Relaxed structures: CdHg2Zn2Te5

In CdHg2Zn2Te5, every Zn atom was replaced by Be, Mg or Cu. Each began in the structure of CdHg2Zn2Te5, and the atoms and the lattice relaxed within its symmetry.

CdHg2Be2Te5 (R3m), relaxed in PBEsol (our DFT code):
{"group": "R3m", "cell": {"a": 4.317, "c": 54.36}, "sites": [["Be", "3a", 0, 0, 0.2622], ["Be", "3a", 0, 0, 0.8711], ["Cd", "3a", 0, 0, 0.9951], ["Hg", "3a", 0, 0, 0.4743], ["Hg", "3a", 0, 0, 0.7348], ["Te", "3a", 0, 0, 0.0459], ["Te", "3a", 0, 0, 0.3067], ["Te", "3a", 0, 0, 0.5253], ["Te", "3a", 0, 0, 0.7854], ["Te", "3a", 0, 0, 0.9158]]}

CdHg2Mg2Te5 (R3m), relaxed in PBEsol (our DFT code):
{"group": "R3m", "cell": {"a": 4.585, "c": 55.998}, "sites": [["Cd", "3a", 0, 0, 0.9996], ["Hg", "3a", 0, 0, 0.4672], ["Hg", "3a", 0, 0, 0.7333], ["Mg", "3a", 0, 0, 0.2661], ["Mg", "3a", 0, 0, 0.8667], ["Te", "3a", 0, 0, 0.0497], ["Te", "3a", 0, 0, 0.3161], ["Te", "3a", 0, 0, 0.5178], ["Te", "3a", 0, 0, 0.7835], ["Te", "3a", 0, 0, 0.9167]]}

CdHg2Cu2Te5 (R3m), relaxed in PBEsol (our DFT code):
{"group": "R3m", "cell": {"a": 4.356, "c": 54.381}, "sites": [["Cd", "3a", 0, 0, 0.0045], ["Cu", "3a", 0, 0, 0.1311], ["Cu", "3a", 0, 0, 0.7392], ["Hg", "3a", 0, 0, 0.2648], ["Hg", "3a", 0, 0, 0.5249], ["Te", "3a", 0, 0, 0.0842], ["Te", "3a", 0, 0, 0.2142], ["Te", "3a", 0, 0, 0.4745], ["Te", "3a", 0, 0, 0.6925], ["Te", "3a", 0, 0, 0.9533]]}

CdHg2Cu2Te5 (R3m), relaxed in SOGGA11 (VASP):
{"group": "R3m", "cell": {"a": 4.527, "c": 54.526}, "sites": [["Cd", "3a", 0, 0, 0.9938], ["Cu", "3a", 0, 0, 0.2584], ["Cu", "3a", 0, 0, 0.8686], ["Hg", "3a", 0, 0, 0.476], ["Hg", "3a", 0, 0, 0.7352], ["Te", "3a", 0, 0, 0.047], ["Te", "3a", 0, 0, 0.306], ["Te", "3a", 0, 0, 0.5277], ["Te", "3a", 0, 0, 0.7879], ["Te", "3a", 0, 0, 0.9161]]}
